Relaxed structures: AuZn

In AuZn, every Zn atom was replaced by Mg or Lu. Each began in the structure of AuZn, and the atoms and the lattice relaxed within its symmetry.

AuMg (Pm-3m), relaxed in AM05 (SIESTA):
{"group": "Pm-3m", "cell": {"a": 3.265}, "sites": [["Au", "1a", 0, 0, 0], ["Mg", "1b", 0.5, 0.5, 0.5]]}

AuLu (Pm-3m), relaxed in LDA (GPAW):
{"group": "Pm-3m", "cell": {"a": 3.443}, "sites": [["Au", "1a", 0, 0, 0], ["Lu", "1b", 0.5, 0.5, 0.5]]}

AuLu (Pm-3m), relaxed in MS2 (GPAW):
{"group": "Pm-3m", "cell": {"a": 3.476}, "sites": [["Au", "1a", 0, 0, 0], ["Lu", "1b", 0.5, 0.5, 0.5]]}

AuLu (Pm-3m), relaxed in AM05 (SIESTA):
{"group": "Pm-3m", "cell": {"a": 3.468}, "sites": [["Au", "1a", 0, 0, 0], ["Lu", "1b", 0.5, 0.5, 0.5]]}
